Computed properties of Fe3Pt2Pd3Mn4 (P2/m)

This crystal was modelled from Fe3Pt2Pd3Ni4 (P2/m; itself made from Ni3Fe by substitution) by replacing Ni by Mn.

Method
The DFT code relaxed the cell in PBEsol, with the DFT code's soft PAW datasets, plane waves to 420 eV, Gaussian smearing of 0.1 eV. A copy was also relaxed with the machine-learned potential PET-OMat-S.

Computing times, on virtual CPUs of a shared Intel Xeon (Granite Rapids) server
Method | k-points | One run
PBEsol | 6×9×4 | 2.2 min on 8 CPUs
PET-OMat-S | n/a | under 1 s on 1 CPU
One run is the wall time to compute the 12-atom cell from scratch, at fixed geometry with those k-points, plus any analysis of its bands, orbitals and charges, which differs between methods.

The formation energy's elemental references include antiferromagnetic fcc Mn. Bulk Fe3Pt2Pd3Mn4 was computed with parallel spins. At its relaxed geometry under PBEsol, the lower of two antiparallel starts ends about 50 meV per magnetic atom lower, so the moment, gap and stability given are not the ground state's.

Structure
The crystal is monoclinic (P2/m). Its primitive cell in JSON:
{"lattice_angstrom": [[-5.3359, 0.0, -0.0196], [0.0, -3.7313, 0.0], [2.6966, 0.0, 8.1352]], "species": ["Fe", "Fe", "Fe", "Mn", "Mn", "Mn", "Mn", "Pd", "Pd", "Pd", "Pt", "Pt"], "fractional": [[0.8344, 0.0, 0.6724], [0.1656, 0.0, 0.3276], [0.5, 0.0, 0.0], [0.6743, 0.0, 0.3357], [0.8378, 0.5, 0.1612], [0.3257, 0.0, 0.6643], [0.1622, 0.5, 0.8388], [0.0, 0.5, 0.5], [0.5, 0.5, 0.5], [0.0, 0.0, 0.0], [0.3493, 0.5, 0.1685], [0.6507, 0.5, 0.8315]]}

Properties
Property | PBEsol | PET-OMat-S
Formation energy (eV/atom) | 0.022 | −0.086
Spin moment per atom (μB) | 1.93 | n/a
Volume per atom (Å³) | 13.48 | 14.05
Bulk modulus (GPa) | n/a | 108

It has no band gap in PBEsol, and the states at the Fermi level are mainly Mn d and Fe d.

Stability
At 0 K, PET-OMat-S finds no imaginary vibration in a supercell of 48 atoms. In PBEsol it is unstable against its elements.